Relaxed structures: IrPtGeSi

In IrPtGeSi, every Pt atom was replaced by Ni, Ru or Pd. Each began in the structure of IrPtGeSi, and the atoms and the lattice relaxed within its symmetry.

IrNiGeSi (Pmn21), relaxed in PBEsol (VASP):
{"group": "Pmn2_1", "cell": {"a": 3.507, "b": 5.297, "c": 5.934}, "sites": [["Ge", "2a", 0, 0.4375, 0.0816], ["Ir", "2a", 0, 0.769, 0.805], ["Ni", "2a", 0, 0.2518, 0.6965], ["Si", "2a", 0, 0.9351, 0.4168]]}

IrPdGeSi (Pmn21), relaxed in PBEsol (VASP):
{"group": "Pmn2_1", "cell": {"a": 3.555, "b": 5.491, "c": 6.114}, "sites": [["Ge", "2a", 0, 0.4297, 0.0795], ["Ir", "2a", 0, 0.7637, 0.8029], ["Pd", "2a", 0, 0.2523, 0.6959], ["Si", "2a", 0, 0.9433, 0.4217]]}

IrNiGeSi (Pmn21), held on the lattice of IrPtGeSi, relaxed in PBEsol (VASP):
{"group": "Pmn2_1", "cell": {"a": 3.6, "b": 5.487, "c": 6.103}, "sites": [["Ge", "2a", 0, 0.4429, 0.0813], ["Ir", "2a", 0, 0.7657, 0.7995], ["Ni", "2a", 0, 0.2464, 0.7002], ["Si", "2a", 0, 0.9458, 0.419]]}
